Relaxed structures: CdSnS2

In CdSnS2, every Cd atom was replaced by Mg, Zn or Hg. Each began in the structure of CdSnS2, and the atoms and the lattice relaxed within its symmetry.

ZnSnS2 (P4mm), unstable to distortion according to a learned potential, relaxed in rev-vdW-DF2 (Quantum ESPRESSO) (doubtful):
{"group": "P4mm", "cell": {"a": 4.817, "c": 3.891}, "sites": [["S", "2c", 0, 0.5, 0.9191], ["Sn", "1a", 0, 0, 0.2832], ["Zn", "1b", 0.5, 0.5, 0.8787]]}

HgSnS2 (P4mm), unstable to distortion according to a learned potential, relaxed in rev-vdW-DF2 (Quantum ESPRESSO) (doubtful):
{"group": "P4mm", "cell": {"a": 5.117, "c": 3.775}, "sites": [["Hg", "1b", 0.5, 0.5, 0.8823], ["S", "2c", 0, 0.5, 0.9253], ["Sn", "1a", 0, 0, 0.2671]]}

MgSnS2 (P4mm), held on the lattice of CdSnS2, relaxed in rev-vdW-DF2 (Quantum ESPRESSO):
{"group": "P4mm", "cell": {"a": 5.024, "c": 3.842}, "sites": [["Mg", "1b", 0.5, 0.5, 0.8737], ["S", "2c", 0, 0.5, 0.9293], ["Sn", "1a", 0, 0, 0.2677]]}
